Relaxed structures: Y8P3S4

One point defect at a time was put into Y8P3S4: P vacancy (site 1 of 2); Y vacancy (next to 3 P and 3 S); H interstitial. The perfect cell has 30 atoms. Its lattice was held, and the atoms relaxed.

Y8P3S4 (C2/m), relaxed in r2SCAN+SOC:
{"group": "C2/m", "cell": {"a": 11.109, "b": 11.132, "c": 7.861, "beta": 134.84}, "sites": [["P", "2a", 0, 0, 0], ["P", "4f", 0.25, 0.25, 0.5], ["S", "2b", 0, 0.5, 0], ["S", "2d", 0, 0.5, 0.5], ["S", "4e", 0.25, 0.25, 0], ["Y", "4g", 0, 0.2471, 0], ["Y", "4h", 0, 0.2515, 0.5], ["Y", "4i", 0.2484, 0, 0.4963], ["Y", "4i", 0.2491, 0.5, 0.9938]]}

A neutral P vacancy (site 1 of 2) in Y8P3S4 (C2/m), 30-atom cell, relaxed in r2SCAN:
{"group": "C2/m", "cell": {"a": 11.148, "b": 11.132, "c": 11.109, "beta": 90.13}, "sites": [["P", "2d", 0, 0.5, 0.5], ["P", "4e", 0.25, 0.25, 0], ["P", "4f", 0.25, 0.25, 0.5], ["S", "2b", 0, 0.5, 0], ["S", "2c", 0, 0, 0.5], ["S", "4i", 0.2492, 0, 0.7506], ["S", "8j", 0.0004, 0.249, 0.2496], ["Y", "4g", 0, 0.25, 0], ["Y", "4h", 0, 0.2526, 0.5], ["Y", "4i", 0.0013, 0, 0.7494], ["Y", "4i", 0.0043, 0.5, 0.2516], ["Y", "4i", 0.2471, 0.5, 0.9989], ["Y", "4i", 0.2483, 0.5, 0.4981], ["Y", "8j", 0.2497, 0.2487, 0.7518]]}

A neutral P vacancy (site 1 of 2) in Y8P3S4 (C2/m), 30-atom cell, relaxed in PBEsol:
{"group": "C2/m", "cell": {"a": 11.008, "b": 10.995, "c": 10.976, "beta": 90.07}, "sites": [["P", "2d", 0, 0.5, 0.5], ["P", "4e", 0.25, 0.25, 0], ["P", "4f", 0.25, 0.25, 0.5], ["S", "2b", 0, 0.5, 0], ["S", "2c", 0, 0, 0.5], ["S", "4i", 0.2492, 0, 0.7505], ["S", "8j", 0.0006, 0.249, 0.2495], ["Y", "4g", 0, 0.2519, 0], ["Y", "4h", 0, 0.2517, 0.5], ["Y", "4i", 0.002, 0, 0.7483], ["Y", "4i", 0.0047, 0.5, 0.2512], ["Y", "4i", 0.2469, 0.5, 0.9998], ["Y", "4i", 0.2489, 0.5, 0.4977], ["Y", "8j", 0.2495, 0.2476, 0.7515]]}

A neutral P vacancy (site 1 of 2) in Y8P3S4 (C2/m), 30-atom cell, relaxed in r2SCAN+SOC:
{"group": "C2/m", "cell": {"a": 11.148, "b": 11.132, "c": 11.109, "beta": 90.12}, "sites": [["P", "2d", 0, 0.5, 0.5], ["P", "4e", 0.25, 0.25, 0], ["P", "4f", 0.25, 0.25, 0.5], ["S", "2b", 0, 0.5, 0], ["S", "2c", 0, 0, 0.5], ["S", "4i", 0.2492, 0, 0.7506], ["S", "8j", 0.0004, 0.249, 0.2496], ["Y", "4g", 0, 0.25, 0], ["Y", "4h", 0, 0.2525, 0.5], ["Y", "4i", 0.0013, 0, 0.7493], ["Y", "4i", 0.0042, 0.5, 0.2517], ["Y", "4i", 0.2472, 0.5, 0.9988], ["Y", "4i", 0.2482, 0.5, 0.4982], ["Y", "8j", 0.2497, 0.2488, 0.7517]]}

A neutral Y vacancy (next to 3 P and 3 S) in Y8P3S4 (C2/m), 30-atom cell, relaxed in r2SCAN:
29
Lattice="-0.0083 -5.5662 -5.5741 -0.0083 5.5662 -5.5741 11.1087 0 0.0077" pbc="T T T"
P -0.011 -2.785 -8.356
P 5.544 -2.785 -8.351
S 2.766 -0.003 -8.361
Y 11.088 -0.002 -8.374
Y 5.543 -0.003 -8.332
Y 2.799 2.771 -8.335
Y 8.281 2.79 -8.326
S 5.546 -5.533 -5.57
Y -0.008 -2.817 -5.574
S 2.761 -2.785 -5.574
Y 5.546 -2.75 -5.57
S 8.331 -2.785 -5.567
S -0.008 -0.003 -5.574
Y 2.833 0.028 -5.599
P 5.546 0.023 -5.57
Y -0.008 2.813 -5.574
S 2.746 2.778 -5.574
S 8.346 2.778 -5.566
Y 8.314 5.532 -5.593
Y 8.259 0.028 -5.542
Y 2.778 5.532 -5.548
P 5.548 -2.785 -2.79
P 11.103 -2.785 -2.785
Y 0.004 -0.002 -2.766
Y 5.549 -0.003 -2.809
S 8.326 -0.003 -2.78
Y 2.811 2.79 -2.815
Y 8.293 2.771 -2.806
P 0 0.001 0

A neutral Y vacancy (next to 3 P and 3 S) in Y8P3S4 (C2/m), 30-atom cell, relaxed in PBEsol:
29
Lattice="-0.0057 -5.4973 -5.5038 -0.0057 5.4973 -5.5038 10.9759 0 0.0025" pbc="T T T"
P -0.008 -2.751 -8.251
Y -0.006 -0.003 -8.27
S 2.738 -0.003 -8.257
Y 5.48 -0.003 -8.236
Y 2.765 2.731 -8.235
P 5.478 2.747 -8.239
Y 8.191 2.761 -8.228
S 5.482 -5.479 -5.503
Y -0.006 -2.773 -5.504
S 2.734 -2.751 -5.505
S 8.231 -2.751 -5.5
Y 5.482 -2.718 -5.503
S -0.006 -0.002 -5.504
Y 2.789 0.023 -5.532
P 5.482 0.048 -5.503
Y 8.175 0.023 -5.473
S 2.735 2.744 -5.505
S 8.229 2.744 -5.5
Y -0.006 2.768 -5.504
Y 2.75 5.468 -5.475
Y 8.215 5.468 -5.53
P -0.004 -2.751 -2.756
Y 5.484 -0.003 -2.77
P 5.487 2.747 -2.766
Y 8.199 2.731 -2.771
Y 2.773 2.761 -2.777
S 8.227 -0.003 -2.748
Y 10.971 -0.003 -2.735
P 0 -0.001 0

A neutral Y vacancy (next to 3 P and 3 S) in Y8P3S4 (C2/m), 30-atom cell, relaxed in r2SCAN+SOC:
29
Lattice="-0.008 -5.5662 -5.5742 -0.008 5.5662 -5.5742 11.1088 0 0.0071" pbc="T T T"
P -0.011 -2.785 -8.356
P 5.544 -2.785 -8.351
S 2.767 -0.003 -8.361
Y 11.089 -0.002 -8.375
Y 5.545 -0.002 -8.332
Y 2.8 2.77 -8.335
Y 8.282 2.791 -8.326
S 5.546 -5.534 -5.571
Y -0.008 -2.817 -5.574
S 2.761 -2.785 -5.574
Y 5.546 -2.751 -5.571
S 8.332 -2.785 -5.567
S -0.008 -0.003 -5.574
Y 2.833 0.028 -5.599
P 5.546 0.022 -5.571
Y -0.008 2.813 -5.574
S 2.746 2.778 -5.575
S 8.346 2.778 -5.567
Y 8.314 5.532 -5.593
Y 8.26 0.028 -5.543
Y 2.778 5.532 -5.548
P 5.549 -2.785 -2.79
P 11.104 -2.785 -2.786
Y 0.004 -0.002 -2.766
Y 5.548 -0.002 -2.809
S 8.326 -0.003 -2.78
Y 2.811 2.791 -2.815
Y 8.293 2.77 -2.806
P 0 0.001 0

A neutral H interstitial in Y8P3S4 (C2/m), 30-atom cell, relaxed in r2SCAN:
{"group": "C2/m", "cell": {"a": 11.148, "b": 11.132, "c": 11.109, "beta": 90.13}, "sites": [["H", "2d", 0, 0.5, 0.5], ["P", "4i", 0.2496, 0.5, 0.7495], ["P", "8j", 0.0002, 0.2504, 0.2505], ["S", "2b", 0, 0.5, 0], ["S", "2c", 0, 0, 0.5], ["S", "4e", 0.25, 0.25, 0], ["S", "4f", 0.25, 0.25, 0.5], ["S", "4i", 0.2498, 0.5, 0.2503], ["Y", "4g", 0, 0.2527, 0], ["Y", "4h", 0, 0.2477, 0.5], ["Y", "4i", 0.0018, 0.5, 0.75], ["Y", "4i", 0.002, 0, 0.2507], ["Y", "4i", 0.2464, 0, 0.498], ["Y", "4i", 0.2465, 0.5, 0.9975], ["Y", "8j", 0.2498, 0.2529, 0.7498]]}

A neutral H interstitial in Y8P3S4 (C2/m), 30-atom cell, relaxed in PBEsol:
{"group": "C2/m", "cell": {"a": 11.008, "b": 10.995, "c": 10.976, "beta": 90.07}, "sites": [["H", "2d", 0, 0.5, 0.5], ["P", "4i", 0.2497, 0.5, 0.7496], ["P", "8j", 0.0002, 0.2502, 0.2503], ["S", "2b", 0, 0.5, 0], ["S", "2c", 0, 0, 0.5], ["S", "4e", 0.25, 0.25, 0], ["S", "4f", 0.25, 0.25, 0.5], ["S", "4i", 0.25, 0.5, 0.2501], ["Y", "4g", 0, 0.2534, 0], ["Y", "4h", 0, 0.2478, 0.5], ["Y", "4i", 0.0011, 0.5, 0.7502], ["Y", "4i", 0.0014, 0, 0.2516], ["Y", "4i", 0.2456, 0.5, 0.9983], ["Y", "4i", 0.2465, 0, 0.4988], ["Y", "8j", 0.2498, 0.2521, 0.7498]]}

A neutral H interstitial in Y8P3S4 (C2/m), 30-atom cell, relaxed in r2SCAN+SOC:
{"group": "C2/m", "cell": {"a": 11.148, "b": 11.132, "c": 11.109, "beta": 90.12}, "sites": [["H", "2d", 0, 0.5, 0.5], ["P", "4i", 0.2496, 0.5, 0.7495], ["P", "8j", 0.0001, 0.2504, 0.2505], ["S", "2b", 0, 0.5, 0], ["S", "2c", 0, 0, 0.5], ["S", "4e", 0.25, 0.25, 0], ["S", "4f", 0.25, 0.25, 0.5], ["S", "4i", 0.2498, 0.5, 0.2503], ["Y", "4g", 0, 0.2526, 0], ["Y", "4h", 0, 0.2476, 0.5], ["Y", "4i", 0.0018, 0.5, 0.75], ["Y", "4i", 0.002, 0, 0.2507], ["Y", "4i", 0.2464, 0, 0.498], ["Y", "4i", 0.2465, 0.5, 0.9975], ["Y", "8j", 0.2498, 0.2529, 0.7498]]}
